Relaxed structures: GePb8C3

Biaxial strain was applied to GePb8C3 in the (0001) plane. Positive strain is tensile. Indices refer to the conventional cell of the ordered crystal (P3m1). The atoms and the rest of the lattice relaxed, so that the only stress is the imposed one.

GePb8C3 (P3m1), unstable to distortion according to a learned potential, relaxed in r2SCAN+rVV10 (VASP):
{"group": "P3m1", "cell": {"a": 3.621, "c": 27.524}, "sites": [["C", "1a", 0, 0, 0.196], ["C", "1a", 0, 0, 0.5356], ["C", "1c", "2/3", "1/3", 0.8004], ["Ge", "1a", 0, 0, 0.6027], ["Pb", "1a", 0, 0, 0.2781], ["Pb", "1a", 0, 0, 0.8314], ["Pb", "1a", 0, 0, 0.948], ["Pb", "1c", "2/3", "1/3", 0.0462], ["Pb", "1c", "2/3", "1/3", 0.1638], ["Pb", "1c", "2/3", "1/3", 0.3806], ["Pb", "1c", "2/3", "1/3", 0.4999], ["Pb", "1c", "2/3", "1/3", 0.7173]]}

GePb8C3 (P3m1), unstable to distortion according to a learned potential, relaxed in rev-vdW-DF2 (Quantum ESPRESSO):
{"group": "P3m1", "cell": {"a": 3.646, "c": 27.622}, "sites": [["C", "1a", 0, 0, 0.1963], ["C", "1a", 0, 0, 0.5371], ["C", "1c", "2/3", "1/3", 0.7987], ["Ge", "1a", 0, 0, 0.6045], ["Pb", "1a", 0, 0, 0.2788], ["Pb", "1a", 0, 0, 0.8298], ["Pb", "1a", 0, 0, 0.9475], ["Pb", "1c", "2/3", "1/3", 0.0454], ["Pb", "1c", "2/3", "1/3", 0.1642], ["Pb", "1c", "2/3", "1/3", 0.381], ["Pb", "1c", "2/3", "1/3", 0.5014], ["Pb", "1c", "2/3", "1/3", 0.7153]]}

GePb8C3 (P3m1), -1% biaxial strain in the (0001) plane, relaxed in r2SCAN+rVV10 (VASP):
{"group": "P3m1", "cell": {"a": 3.585, "c": 27.619}, "sites": [["C", "1a", 0, 0, 0.1958], ["C", "1a", 0, 0, 0.5368], ["C", "1c", "2/3", "1/3", 0.7992], ["Ge", "1a", 0, 0, 0.6038], ["Pb", "1a", 0, 0, 0.2775], ["Pb", "1a", 0, 0, 0.8312], ["Pb", "1a", 0, 0, 0.947], ["Pb", "1c", "2/3", "1/3", 0.0461], ["Pb", "1c", "2/3", "1/3", 0.1629], ["Pb", "1c", "2/3", "1/3", 0.3826], ["Pb", "1c", "2/3", "1/3", 0.5007], ["Pb", "1c", "2/3", "1/3", 0.7164]]}

GePb8C3 (P3m1), -1% biaxial strain in the (0001) plane, relaxed in rev-vdW-DF2 (Quantum ESPRESSO):
{"group": "P3m1", "cell": {"a": 3.609, "c": 27.719}, "sites": [["C", "1a", 0, 0, 0.1966], ["C", "1a", 0, 0, 0.5375], ["C", "1c", "2/3", "1/3", 0.798], ["Ge", "1a", 0, 0, 0.6047], ["Pb", "1a", 0, 0, 0.2787], ["Pb", "1a", 0, 0, 0.8301], ["Pb", "1a", 0, 0, 0.947], ["Pb", "1c", "2/3", "1/3", 0.0457], ["Pb", "1c", "2/3", "1/3", 0.1636], ["Pb", "1c", "2/3", "1/3", 0.3819], ["Pb", "1c", "2/3", "1/3", 0.5014], ["Pb", "1c", "2/3", "1/3", 0.7149]]}

GePb8C3 (P3m1), -0.5% biaxial strain in the (0001) plane, relaxed in r2SCAN+rVV10 (VASP):
{"group": "P3m1", "cell": {"a": 3.603, "c": 27.567}, "sites": [["C", "1a", 0, 0, 0.196], ["C", "1a", 0, 0, 0.5359], ["C", "1c", "2/3", "1/3", 0.7999], ["Ge", "1a", 0, 0, 0.603], ["Pb", "1a", 0, 0, 0.2779], ["Pb", "1a", 0, 0, 0.8314], ["Pb", "1a", 0, 0, 0.9477], ["Pb", "1c", "2/3", "1/3", 0.0463], ["Pb", "1c", "2/3", "1/3", 0.1635], ["Pb", "1c", "2/3", "1/3", 0.3813], ["Pb", "1c", "2/3", "1/3", 0.5001], ["Pb", "1c", "2/3", "1/3", 0.7169]]}

GePb8C3 (P3m1), -0.5% biaxial strain in the (0001) plane, relaxed in rev-vdW-DF2 (Quantum ESPRESSO):
{"group": "P3m1", "cell": {"a": 3.628, "c": 27.669}, "sites": [["C", "1a", 0, 0, 0.1965], ["C", "1a", 0, 0, 0.5372], ["C", "1c", "2/3", "1/3", 0.7983], ["Ge", "1a", 0, 0, 0.6046], ["Pb", "1a", 0, 0, 0.2788], ["Pb", "1a", 0, 0, 0.83], ["Pb", "1a", 0, 0, 0.9472], ["Pb", "1c", "2/3", "1/3", 0.0456], ["Pb", "1c", "2/3", "1/3", 0.164], ["Pb", "1c", "2/3", "1/3", 0.3814], ["Pb", "1c", "2/3", "1/3", 0.5014], ["Pb", "1c", "2/3", "1/3", 0.7151]]}

GePb8C3 (P3m1), +0.5% biaxial strain in the (0001) plane, relaxed in r2SCAN+rVV10 (VASP):
{"group": "P3m1", "cell": {"a": 3.64, "c": 27.484}, "sites": [["C", "1a", 0, 0, 0.196], ["C", "1a", 0, 0, 0.5353], ["C", "1c", "2/3", "1/3", 0.8007], ["Ge", "1a", 0, 0, 0.6025], ["Pb", "1a", 0, 0, 0.2783], ["Pb", "1a", 0, 0, 0.8313], ["Pb", "1a", 0, 0, 0.9483], ["Pb", "1c", "2/3", "1/3", 0.0462], ["Pb", "1c", "2/3", "1/3", 0.164], ["Pb", "1c", "2/3", "1/3", 0.3801], ["Pb", "1c", "2/3", "1/3", 0.4998], ["Pb", "1c", "2/3", "1/3", 0.7175]]}

GePb8C3 (P3m1), +0.5% biaxial strain in the (0001) plane, relaxed in rev-vdW-DF2 (Quantum ESPRESSO):
{"group": "P3m1", "cell": {"a": 3.664, "c": 27.576}, "sites": [["C", "1a", 0, 0, 0.1963], ["C", "1a", 0, 0, 0.5369], ["C", "1c", "2/3", "1/3", 0.7989], ["Ge", "1a", 0, 0, 0.6044], ["Pb", "1a", 0, 0, 0.279], ["Pb", "1a", 0, 0, 0.8296], ["Pb", "1a", 0, 0, 0.9476], ["Pb", "1c", "2/3", "1/3", 0.0454], ["Pb", "1c", "2/3", "1/3", 0.1644], ["Pb", "1c", "2/3", "1/3", 0.3806], ["Pb", "1c", "2/3", "1/3", 0.5014], ["Pb", "1c", "2/3", "1/3", 0.7154]]}

GePb8C3 (P3m1), +1% biaxial strain in the (0001) plane, relaxed in r2SCAN+rVV10 (VASP):
{"group": "P3m1", "cell": {"a": 3.658, "c": 27.444}, "sites": [["C", "1a", 0, 0, 0.1959], ["C", "1a", 0, 0, 0.5351], ["C", "1c", "2/3", "1/3", 0.801], ["Ge", "1a", 0, 0, 0.6024], ["Pb", "1a", 0, 0, 0.2784], ["Pb", "1a", 0, 0, 0.8313], ["Pb", "1a", 0, 0, 0.9486], ["Pb", "1c", "2/3", "1/3", 0.046], ["Pb", "1c", "2/3", "1/3", 0.1642], ["Pb", "1c", "2/3", "1/3", 0.3797], ["Pb", "1c", "2/3", "1/3", 0.4998], ["Pb", "1c", "2/3", "1/3", 0.7176]]}

GePb8C3 (P3m1), +1% biaxial strain in the (0001) plane, relaxed in rev-vdW-DF2 (Quantum ESPRESSO):
{"group": "P3m1", "cell": {"a": 3.682, "c": 27.535}, "sites": [["C", "1a", 0, 0, 0.1963], ["C", "1a", 0, 0, 0.5367], ["C", "1c", "2/3", "1/3", 0.7992], ["Ge", "1a", 0, 0, 0.6043], ["Pb", "1a", 0, 0, 0.2791], ["Pb", "1a", 0, 0, 0.8295], ["Pb", "1a", 0, 0, 0.9478], ["Pb", "1c", "2/3", "1/3", 0.0452], ["Pb", "1c", "2/3", "1/3", 0.1646], ["Pb", "1c", "2/3", "1/3", 0.3803], ["Pb", "1c", "2/3", "1/3", 0.5014], ["Pb", "1c", "2/3", "1/3", 0.7156]]}

GePb8C3 (P3m1), +1% biaxial strain in the (0001) plane, other dimensions held, relaxed in r2SCAN+rVV10 (VASP):
{"group": "P3m1", "cell": {"a": 3.658, "c": 27.524}, "sites": [["C", "1a", 0, 0, 0.196], ["C", "1a", 0, 0, 0.535], ["C", "1c", "2/3", "1/3", 0.8011], ["Ge", "1a", 0, 0, 0.6021], ["Pb", "1a", 0, 0, 0.2782], ["Pb", "1a", 0, 0, 0.8314], ["Pb", "1a", 0, 0, 0.9487], ["Pb", "1c", "2/3", "1/3", 0.0461], ["Pb", "1c", "2/3", "1/3", 0.1642], ["Pb", "1c", "2/3", "1/3", 0.3795], ["Pb", "1c", "2/3", "1/3", 0.4997], ["Pb", "1c", "2/3", "1/3", 0.718]]}

GePb8C3 (P3m1), +1% biaxial strain in the (0001) plane, other dimensions held, relaxed in rev-vdW-DF2 (Quantum ESPRESSO):
{"group": "P3m1", "cell": {"a": 3.682, "c": 27.621}, "sites": [["C", "1a", 0, 0, 0.1963], ["C", "1a", 0, 0, 0.5367], ["C", "1c", "2/3", "1/3", 0.7993], ["Ge", "1a", 0, 0, 0.6041], ["Pb", "1a", 0, 0, 0.2789], ["Pb", "1a", 0, 0, 0.8297], ["Pb", "1a", 0, 0, 0.9479], ["Pb", "1c", "2/3", "1/3", 0.0452], ["Pb", "1c", "2/3", "1/3", 0.1646], ["Pb", "1c", "2/3", "1/3", 0.3801], ["Pb", "1c", "2/3", "1/3", 0.5013], ["Pb", "1c", "2/3", "1/3", 0.7159]]}
